Crystal record: La2OsRhSi4 (Amm2)

This crystal was derived from La2FeRhSi4 (Amm2) by replacing Fe by Os.

r2SCAN: meta-GGA DFT (VASP), gave the structure
PBEsol: plane-wave DFT (GPAW), relaxed for itself
PET-OMAD-S: machine-learned potential, relaxed for itself

Computing times, on virtual CPUs of a shared Intel Xeon server
Method | k-points | One run
r2SCAN (VASP) | 10×10×5 | not given
PBEsol (GPAW) | 10×10×5 | 19 min on 8 CPUs
MS0 (VASP) | 10×10×5 | not given
PET-OMAD-S | n/a | under 1 s on 1 CPU
PBEsol+DMFT (w2dynamics) | 8×8×8 | not given
One run is the wall time to compute the 8-atom cell from scratch, at fixed geometry with those k-points, plus any analysis of its bands, orbitals and charges, which differs between methods. DMFT's k-points and times are for primitive cells, which can have fewer atoms, and one run covers its bands and all the iterations of its loop.

The density of states is a broadened average over interpolated bands, and can be 20% or more from the value at the Fermi level itself.

data_La2OsRhSi4
_symmetry_space_group_name_H-M 'Amm2'
_symmetry_Int_Tables_number 38
_cell_length_a 4.132
_cell_length_b 4.278
_cell_length_c 17.271
_cell_angle_alpha 90
_cell_angle_beta 90
_cell_angle_gamma 90
loop_
_atom_site_label
_atom_site_fract_x
_atom_site_fract_y
_atom_site_fract_z
Si1 0 0 0.64
Si2 0 0 0.7876
Si3 0.5 0 0.4209
Si4 0.5 0 0.5675
Os1 0 0 0.3536
Rh1 0.5 0 0.8546
La1 0 0 0.001
La2 0.5 0 0.2072

Property | Method and value
Formation energy (eV/atom) | r2SCAN gives −0.906, PBEsol gives −0.866, PET-OMAD-S gives −0.849
Volume per atom (Å³) | r2SCAN gives 19.08, PBEsol gives 18.65, PET-OMAD-S gives 18.48
Bulk modulus (GPa) | PET-OMAD-S gives 119
Density of states at E_F (states/eV per atom) | r2SCAN gives 0.40, PBEsol gives 0.45

It has no band gap in r2SCAN. Dynamical mean-field theory (PBEsol+DMFT in w2dynamics; U = 4.5 eV and J = 0.67 eV on Rh d; no 4f states) describes the paramagnet at 600 K. Such results depend on U and J. The paramagnet is a Fermi liquid. It has a mass enhancement of 1.0 and no large unscreened d moment.

At 0 K, PET-OMAD-S finds no imaginary vibration in a supercell of 32 atoms.